Relaxed structures: Al4SeS3

In Al4SeS3, one Al atom in 16 (site 1 of 4) was replaced by Cd or Pb. All runs used one cell of 32 atoms, in which the atoms and the lattice relaxed.

Cd substituting for Al (site 1 of 4) in Al4SeS3 (P3m1), 1 in 16, spin-polarized, relaxed in PBE+D3(BJ) (GPAW):
{"group": "P3m1", "cell": {"a": 7.26, "c": 15.629}, "sites": [["Al", "1a", 0, 0, 0.1565], ["Al", "1c", "2/3", "1/3", 0.6618], ["Al", "1c", "2/3", "1/3", 0.8263], ["Al", "3d", 0.0043, 0.5021, 0.1744], ["Al", "3d", 0.0121, 0.506, 0.3397], ["Al", "3d", 0.1666, 0.3332, 0.6615], ["Al", "3d", 0.1671, 0.3341, 0.8259], ["Cd", "1a", 0, 0, 0.3222], ["S", "1a", 0, 0, 0.5964], ["S", "1c", "2/3", "1/3", 0.1106], ["S", "1c", "2/3", "1/3", 0.3952], ["S", "3d", 0.1701, 0.3401, 0.1013], ["S", "3d", 0.1716, 0.3432, 0.4056], ["S", "3d", 0.5003, 0.0005, 0.5966], ["Se", "1a", 0, 0, 0.9034], ["Se", "3d", 0.5, 0, 0.9042]]}

Pb substituting for Al (site 1 of 4) in Al4SeS3 (P3m1), 1 in 16, relaxed in PBE+D3(BJ) (GPAW):
{"group": "P3m1", "cell": {"a": 7.226, "c": 15.623}, "sites": [["Al", "1a", 0, 0, 0.0675], ["Al", "1c", "2/3", "1/3", 0.6669], ["Al", "1c", "2/3", "1/3", 0.8299], ["Al", "3d", 0.0051, 0.5025, 0.3425], ["Al", "3d", 0.167, 0.334, 0.6672], ["Al", "3d", 0.1751, 0.3502, 0.8307], ["Al", "3d", 0.5052, 0.0104, 0.1775], ["Pb", "1a", 0, 0, 0.2932], ["S", "1a", 0, 0, 0.6023], ["S", "1c", "2/3", "1/3", 0.1042], ["S", "1c", "2/3", "1/3", 0.4045], ["S", "3d", 0.0001, 0.5001, 0.6011], ["S", "3d", 0.1671, 0.3341, 0.4048], ["S", "3d", 0.1741, 0.3482, 0.1051], ["Se", "1a", 0, 0, 0.9066], ["Se", "3d", 0.5016, 0.0032, 0.9129]]}
